Relaxed structures: NiMoO4

In NiMoO4, one Mo atom in 4 (site 1 of 2) was replaced by Li, Mg or Pt. All runs used one cell of 24 atoms, in which the atoms and the lattice relaxed.

Li substituting for Mo (site 1 of 2) in NiMoO4 (C2/m), 1 in 4, spin-polarized, relaxed in r2SCAN:
24
Lattice="4.6138 -4.3666 -0.0223 4.6138 4.3666 -0.0223 -3.0239 0 7.0168" pbc="T T T"
Ni 4.614 -2.868 -0.022
Ni 4.614 2.761 -0.022
O 1.202 -0.005 0.444
O 5.865 -1.381 0.487
O 5.824 1.39 0.607
Mo 6.76 0.009 1.025
O 3.916 -3.136 1.68
O 3.862 3.027 1.823
Ni 0.611 0.029 2.35
O 1.787 -1.165 2.816
O 6.525 -0.127 2.867
O 1.861 1.397 2.886
Li 3.102 -2.404 3.486
Mo 3.102 2.437 3.486
O -0.321 -0.127 4.106
O 4.343 1.397 4.086
O 4.416 -1.165 4.156
Ni 5.592 0.029 4.622
O 2.341 3.027 5.149
O 2.287 -3.136 5.292
Mo -0.556 0.009 5.947
O 0.379 1.39 6.366
O 0.339 -1.381 6.486
O 5.002 -0.005 6.528

Li substituting for Mo (site 1 of 2) in NiMoO4 (C2/m), 1 in 4, spin-polarized, relaxed in PBEsol:
24
Lattice="4.5275 -4.3715 -0.0764 4.5275 4.3715 -0.0764 -3.0496 0 7.0649" pbc="T T T"
Ni 4.528 -2.892 -0.076
Ni 4.528 2.77 -0.076
O 5.743 -1.409 0.419
O 1.182 -0.034 0.446
O 5.704 1.391 0.502
Mo 6.628 0.003 0.937
O 3.831 -3.181 1.62
O 3.81 3.035 1.787
Ni 0.632 0.027 2.387
O 6.372 -0.117 2.787
O 1.77 1.436 2.848
O 1.816 -1.109 2.896
Li 3.003 -2.457 3.456
Mo 3.003 2.492 3.456
O 4.19 -1.109 4.016
O -0.366 -0.117 4.125
O 4.236 1.436 4.064
Ni 5.374 0.027 4.525
O 2.196 3.035 5.125
O 2.174 -3.181 5.292
Mo -0.623 0.003 5.975
O 0.302 1.391 6.41
O 0.262 -1.409 6.494
O 4.824 -0.034 6.466

Mg substituting for Mo (site 1 of 2) in NiMoO4 (C2/m), 1 in 4, spin-polarized, relaxed in r2SCAN:
24
Lattice="4.6148 -4.3672 -0.0349 4.6148 4.3672 -0.0349 -3.0443 0 7.0272" pbc="T T T"
Ni 4.615 -2.867 -0.035
Ni 4.615 2.759 -0.035
O 1.204 -0.014 0.437
O 5.858 -1.405 0.489
O 5.828 1.365 0.524
Mo 6.76 -0.004 0.968
O 3.924 -3.14 1.681
O 3.871 3.032 1.826
Ni 0.639 0.02 2.374
O 1.815 -1.177 2.822
O 6.543 -0.039 2.841
O 1.855 1.417 2.876
Mg 3.093 -2.455 3.479
Mo 3.093 2.455 3.479
O 4.37 -1.177 4.135
O -0.358 -0.039 4.116
O 4.33 1.417 4.081
Ni 5.547 0.02 4.583
O 2.314 3.032 5.131
O 2.261 -3.14 5.277
Mo -0.575 -0.004 5.99
O 0.358 1.365 6.434
O 0.328 -1.405 6.468
O 4.981 -0.014 6.52

Mg substituting for Mo (site 1 of 2) in NiMoO4 (C2/m), 1 in 4, spin-polarized, relaxed in PBEsol:
24
Lattice="4.5792 -4.3331 -0.0447 4.5792 4.3331 -0.0447 -3.0354 0 7.0653" pbc="T T T"
Ni 4.579 -2.835 -0.045
Ni 4.579 2.738 -0.045
O 1.189 -0.024 0.429
O 5.805 -1.406 0.485
O 5.78 1.372 0.516
Mo 6.716 -0.003 0.963
O 3.887 -3.121 1.675
O 3.845 3.012 1.815
Ni 0.63 0.026 2.396
O 1.814 -1.168 2.784
O 6.491 -0.049 2.851
O 1.819 1.408 2.887
Mg 3.061 -2.455 3.488
Mo 3.061 2.457 3.488
O -0.368 -0.049 4.124
O 4.304 1.408 4.089
O 4.309 -1.168 4.191
Ni 5.493 0.026 4.58
O 2.278 3.012 5.161
O 2.236 -3.121 5.301
Mo -0.593 -0.003 6.013
O 0.318 -1.406 6.491
O 4.934 -0.024 6.547
O 0.343 1.372 6.46

Pt substituting for Mo (site 1 of 2) in NiMoO4 (C2/m), 1 in 4, spin-polarized, relaxed in r2SCAN:
24
Lattice="4.7356 -4.3416 -0.0363 4.7356 4.3416 -0.0363 -3.1272 0 7.0591" pbc="T T T"
Ni 4.736 -2.69 -0.036
Ni 4.736 2.756 -0.036
O 1.24 0 0.436
O 6.01 -1.333 0.536
O 6.021 1.409 0.492
Mo 6.983 0.047 0.913
O 3.942 -3.078 1.71
O 3.929 3.008 1.837
Ni 0.741 -0.064 2.379
O 6.734 0.073 2.86
O 1.955 1.376 2.884
O 1.809 -1.373 3.214
Pt 3.172 -2.62 3.493
Mo 3.172 2.422 3.493
O 4.535 -1.373 3.773
O -0.39 0.073 4.126
O 4.389 1.376 4.103
Ni 5.603 -0.064 4.608
O 2.416 3.008 5.149
O 2.402 -3.078 5.277
Mo -0.639 0.047 6.073
O 0.334 -1.333 6.45
O 0.323 1.409 6.494
O 5.104 0 6.55

Pt substituting for Mo (site 1 of 2) in NiMoO4 (C2/m), 1 in 4, spin-polarized, relaxed in PBEsol:
24
Lattice="4.696 -4.2966 -0.0551 4.696 4.2966 -0.0551 -3.1291 0 7.0611" pbc="T T T"
Ni 4.696 -2.67 -0.055
Ni 4.696 2.727 -0.055
O 5.954 -1.34 0.494
O 1.213 0.001 0.451
O 5.967 1.409 0.466
Mo 6.933 0.042 0.889
O 3.925 -3.049 1.677
O 3.903 2.983 1.805
Ni 0.748 -0.067 2.368
O 6.67 0.06 2.829
O 1.926 1.355 2.852
O 1.73 -1.347 3.218
Pt 3.131 -2.573 3.475
Mo 3.131 2.42 3.475
O 4.533 -1.347 3.732
O -0.407 0.06 4.122
O 4.337 1.355 4.099
Ni 5.515 -0.067 4.582
O 2.36 2.983 5.146
O 2.338 -3.049 5.274
Mo -0.67 0.042 6.062
O 0.309 -1.34 6.457
O 5.05 0.001 6.5
O 0.296 1.409 6.484
